Relaxed structures: PtTe2

In PtTe2, one Pt atom in 9 was replaced by P, Zr or Ta. All runs used one cell of 27 atoms, in which the atoms and the lattice relaxed.

P substituting for Pt in PtTe2 (P-3m1), 1 in 9, relaxed in PBEsol:
{"group": "R-3m", "cell": {"a": 12.063, "c": 15.655}, "sites": [["P", "3a", 0, 0, 0], ["Pt", "6c", 0, 0, 0.3341], ["Pt", "18f", 0, 0.3319, 0], ["Te", "18h", 0.1078, 0.5539, 0.5745], ["Te", "18h", 0.1105, 0.5553, 0.9141], ["Te", "18h", 0.1106, 0.5553, 0.246]]}

P substituting for Pt in PtTe2 (P-3m1), 1 in 9, relaxed in r2SCAN:
{"group": "R-3m", "cell": {"a": 12.04, "c": 16.856}, "sites": [["P", "3a", 0, 0, 0], ["Pt", "6c", 0, 0, 0.3326], ["Pt", "18f", 0, 0.3317, 0], ["Te", "18h", 0.1091, 0.5546, 0.579], ["Te", "18h", 0.1094, 0.5547, 0.9184], ["Te", "18h", 0.1108, 0.5554, 0.252]]}

P substituting for Pt in PtTe2 (P-3m1), 1 in 9, relaxed in HSE06:
{"group": "R-3m", "cell": {"a": 11.99, "c": 16.565}, "sites": [["P", "3a", 0, 0, 0], ["Pt", "6c", 0, 0, 0.3324], ["Pt", "18f", 0, 0.3314, 0], ["Te", "18h", 0.1092, 0.5546, 0.918], ["Te", "18h", 0.1103, 0.5551, 0.5781], ["Te", "18h", 0.1107, 0.5553, 0.2518]]}

Zr substituting for Pt in PtTe2 (P-3m1), 1 in 9, relaxed in PBEsol:
27
Lattice="0 6.921 5.4289 -6.0858 3.3928 -5.3489 -6.0858 -3.3928 5.3489" pbc="T T T"
Te -9.888 1.16 -1.594
Te -2.314 1.16 -1.594
Te -6.101 1.11 -1.351
Te -8.145 4.548 -1.28
Te -4.057 4.548 -1.28
Te -6.101 8.24 -1.212
Pt -10.18 3.319 0.076
Pt -2.021 3.319 0.076
Pt -6.101 3.407 0.057
Pt -8.112 6.885 0.072
Pt -4.09 6.885 0.072
Te -8.112 2.227 1.418
Te -4.09 2.227 1.418
Te -6.101 5.74 1.419
Te -6.101 1.087 4.057
Te -8.116 4.555 4.077
Te -4.086 4.555 4.077
Zr -6.101 -2.748 5.2
Pt -8.084 6.867 5.427
Pt -4.118 6.867 5.427
Pt -6.101 3.393 5.452
Te -10.261 5.867 6.711
Te -1.941 5.867 6.711
Te -8.152 2.263 6.787
Te -4.05 2.263 6.787
Te -6.101 5.7 6.843
Te -6.101 -0.901 7.182

Ta substituting for Pt in PtTe2 (P-3m1), 1 in 9, relaxed in PBEsol:
27
Lattice="-0.0844 6.9302 5.3585 -5.9596 3.5382 -5.3585 -5.961 -3.4416 5.4198" pbc="T T T"
Te -2.037 1.295 -1.594
Te -5.943 8.06 -1.594
Te -3.999 4.672 -1.403
Te -5.925 1.193 -1.288
Te -7.975 4.744 -1.288
Te -10.167 1.111 -1.231
Pt -5.971 3.534 0.034
Pt -7.986 0.063 0.055
Pt -3.813 0.055 0.065
Pt -9.985 3.524 0.055
Pt -7.904 7.142 0.065
Te -7.986 2.37 1.409
Te -3.941 2.392 1.395
Te -5.944 5.862 1.395
Te -5.95 1.223 4.023
Te -7.962 4.708 4.023
Te -3.954 4.698 4.028
Ta -0.606 6.631 5.302
Pt -7.958 0.095 5.366
Pt -9.942 3.532 5.366
Pt -5.957 3.541 5.404
Te -6.041 -1.27 6.727
Te -10.166 5.875 6.727
Te -7.953 2.389 6.768
Te -3.954 2.357 6.763
Te -5.982 5.869 6.763
Te -2.184 5.72 7.213

Ta substituting for Pt in PtTe2 (P-3m1), 1 in 9, relaxed in r2SCAN (doubtful: it relaxed to a cell whose proportions differ from the given one's by over 8%):
27
Lattice="-0.0881 6.9128 5.8944 -5.9426 3.5327 -5.8944 -5.982 -3.4537 5.9926" pbc="T T T"
Te -2.048 1.228 -1.548
Te -5.993 8.061 -1.548
Te -5.983 1.19 -1.403
Te -7.993 4.672 -1.403
Te -3.988 4.663 -1.43
Te -10.138 1.113 -1.231
Pt -5.984 3.511 -0.039
Pt -3.854 0.049 0.082
Pt -7.917 7.086 0.082
Te -7.958 2.371 1.395
Te -3.978 2.388 1.383
Te -5.953 5.81 1.383
Te -5.985 1.205 4.564
Te -7.981 4.663 4.564
Te -3.965 4.676 4.616
Pt -4.032 -0.022 5.939
Pt -8.068 6.968 5.939
Pt -7.979 0.075 5.95
Pt -9.957 3.502 5.95
Pt -5.979 3.514 5.975
Ta -0.563 6.641 5.956
Te -3.952 2.335 7.317
Te -5.986 5.859 7.317
Te -6.022 -1.192 7.365
Te -7.968 2.366 7.359
Te -10.076 5.829 7.365
Te -2.135 5.733 7.921

Ta substituting for Pt in PtTe2 (P-3m1), 1 in 9, relaxed in HSE06 (doubtful: it relaxed to a cell whose proportions differ from the given one's by over 8%):
27
Lattice="-0.0868 6.8828 5.9042 -5.9173 3.5166 -5.9042 -5.9391 -3.4289 5.9889" pbc="T T T"
Te -7.93 2.356 -3.798
Te -2.035 1.228 -1.536
Te -5.96 8.026 -1.536
Te -5.972 1.195 -1.433
Te -7.957 4.633 -1.433
Te -3.96 4.649 -1.42
Te -10.104 1.102 -1.219
Pt -5.957 3.496 -0.067
Pt -3.818 0.061 0.08
Pt -7.862 7.065 0.08
Te -7.917 2.364 1.354
Te -3.971 2.385 1.353
Te -5.926 5.771 1.353
Te -5.945 1.214 4.579
Te -7.927 4.647 4.579
Te -3.918 4.673 4.652
Pt -4.01 -0.024 5.931
Pt -8.031 6.942 5.931
Pt -7.924 0.085 5.95
Pt -9.895 3.498 5.95
Pt -5.933 3.51 5.976
Ta -0.585 6.597 5.986
Te -3.915 2.329 7.294
Te -7.917 2.364 7.341
Te -5.947 5.848 7.294
Te -5.985 -1.175 7.364
Te -10.016 5.807 7.364
